DyNiB4 (I4/mmm)

The starting structure is Materials Project mp-1190599.

VASP relaxed the atoms and the lattice in PBE, with PBE PAW potentials (B, Ni_pv, Dy_3), a 520 eV cutoff, Gaussian smearing of 0.1 eV and 5×5×5 k-points along the computed cell's own vectors. The spins are collinear and spin–orbit coupling is left out, so no moment has an orbital part. An atom's moment is the part within a sphere round it, so the atoms' moments needn't add up to the cell's.

Computing times, on virtual CPUs of a shared server
Method | k-points | Work | Runs | Total CPU time
PBE (VASP) | 5×5×5 | 1 cell of 24 atoms, relaxed | 4 | 95 min
A total includes any relaxation, mostly from another method's geometry, and further runs for band edges, spin states, other properties or references, whose cells and meshes can differ.

The 4f electrons of Dy are frozen in the core, as in Dy³⁺, so no computed moment includes theirs. By Hund's rules the free ion has 10 μB, from spin and orbit together, and a crystal's field can lower that. The PBE formation energy is against the pure elements, each relaxed by the same method, and has no fitted corrections. In a test on known compounds, such values lay typically 0.05 eV per atom from measured enthalpies, and over 0.18 in one case of ten. It doesn't show whether the crystal is stable against other compounds.

Net spin moment of the 24-atom cell, without the 4f electrons of Dy: PBE gives 0.00 μB
Formation energy: PBE gives −0.583 eV/atom
Volume: PBE gives 10.04 Å³ per atom

In PBE the state given has no atom with a moment of 0.1 μB or more, and no gap or one of under 0.1 eV. Its spins started with sizes of 1.5 μB on Ni. The crystal was first relaxed from a start with parallel spins, and two other patterns of signs were then tried at that geometry. Both ended with much the same moments as the first. An order that wasn't tried may lie lower. The relaxation kept the symmetry of the atoms and their starting spins. Any distortions of under 0.02 Å were then averaged out.

The crystal is tetragonal (I4/mmm). Its 24-atom cell in fractional coordinates:
a, b, c = 6.813, 6.813, 6.813 Å; α, β, γ = 112.95°, 112.95°, 102.72°
B 0.2755 0.1115 0.3871
B 0.7245 0.8885 0.6129
B 0.2755 0.8885 0.164
B 0.7245 0.1115 0.836
B 0.1115 0.7245 0.836
B 0.8885 0.2755 0.164
B 0.1115 0.2755 0.3871
B 0.8885 0.7245 0.6129
B 0.1138 0.1138 0.5331
B 0.5807 0.5807 0.4669
B 0.1138 0.5807 0
B 0.5807 0.1138 0
B 0.8862 0.8862 0.4669
B 0.4193 0.4193 0.5331
B 0.8862 0.4193 0
B 0.4193 0.8862 0
Ni 0.2714 0.5 0.7714
Ni 0.7286 0.5 0.2286
Ni 0.5 0.7286 0.2286
Ni 0.5 0.2714 0.7714
Dy 0.7963 0.7963 0
Dy 0.2037 0.2037 0
Dy 0.75 0.25 0.5
Dy 0.25 0.75 0.5

Spin moments in μB, without the 4f electrons of Dy, in the same order of atoms:
PBE: 0.00 0.00 0.00 0.00 0.00 0.00 0.00 0.00 0.00 0.00 0.00 0.00 0.00 0.00 0.00 0.00 0.00 0.00 0.00 0.00 0.00 0.00 0.00 0.00